Relaxed structures: SiS2

In SiS2, every S atom was replaced by Se or Te. Each began in the structure of SiS2, and the atoms and the lattice relaxed within its symmetry.

SiS2 (Ibam), relaxed in PBEsol+D3(BJ) (VASP) (doubtful: it relaxed to a cell whose proportions differ from the given one's by over 8%):
{"group": "Ibam", "cell": {"a": 5.447, "b": 8.839, "c": 5.485}, "sites": [["S", "8j", 0.22, 0.1255, 0.5], ["Si", "4a", 0, 0, 0.25]]}

SiSe2 (Ibam), relaxed in PBEsol+D3(BJ) (VASP) (doubtful: it relaxed to a cell whose proportions differ from the given one's by over 8%):
{"group": "Ibam", "cell": {"a": 5.852, "b": 8.766, "c": 5.78}, "sites": [["Se", "8j", 0.228, 0.1328, 0.5], ["Si", "4a", 0, 0, 0.25]]}

SiTe2 (Ibam), relaxed in PBEsol+D3(BJ) (VASP) (doubtful: it relaxed to a cell whose proportions differ from the given one's by over 8%):
{"group": "Ibam", "cell": {"a": 6.377, "b": 8.787, "c": 6.214}, "sites": [["Si", "4a", 0, 0, 0.25], ["Te", "8j", 0.242, 0.1447, 0.5]]}

SiTe2 (Ibam), relaxed in LDA (CP2K):
{"group": "Ibam", "cell": {"a": 6.595, "b": 9.215, "c": 6.354}, "sites": [["Si", "4a", 0, 0, 0.25], ["Te", "8j", 0.2281, 0.1357, 0]]}

SiSe2 (Ibam), held on the lattice of SiS2, relaxed in HSE06+D3 (VASP):
{"group": "Ibam", "cell": {"a": 5.566, "b": 10.173, "c": 5.534}, "sites": [["Se", "8j", 0.2275, 0.1234, 0.5], ["Si", "4a", 0, 0, 0.25]]}

SiSe2 (Ibam), held on the lattice of SiS2, relaxed in rVV10 (our DFT code):
{"group": "Ibam", "cell": {"a": 5.487, "b": 9.524, "c": 5.593}, "sites": [["Se", "8j", 0.2415, 0.1315, 0.5], ["Si", "4a", 0, 0, 0.25]]}

SiSe2 (Ibam), held on the lattice of SiS2, relaxed in r2SCAN+D3(BJ) (our DFT code):
{"group": "Ibam", "cell": {"a": 5.495, "b": 9.613, "c": 5.517}, "sites": [["Se", "8j", 0.2357, 0.1286, 0.5], ["Si", "4a", 0, 0, 0.25]]}

SiSe2 (Ibam), held on the lattice of SiS2, relaxed in PBEsol+D3(BJ) (VASP) (doubtful: it relaxed to a cell whose proportions differ from the given one's by over 8%):
{"group": "Ibam", "cell": {"a": 5.423, "b": 8.88, "c": 5.484}, "sites": [["Se", "8j", 0.2474, 0.1367, 0.5], ["Si", "4a", 0, 0, 0.25]]}

SiSe2 (Ibam), held on the lattice of SiS2, relaxed in LDA (CP2K) (doubtful: it relaxed to a cell whose proportions differ from the given one's by over 8%):
{"group": "Ibam", "cell": {"a": 5.4, "b": 9.124, "c": 5.485}, "sites": [["Se", "8j", 0.2441, 0.1335, 0.5], ["Si", "4a", 0, 0, 0.25]]}
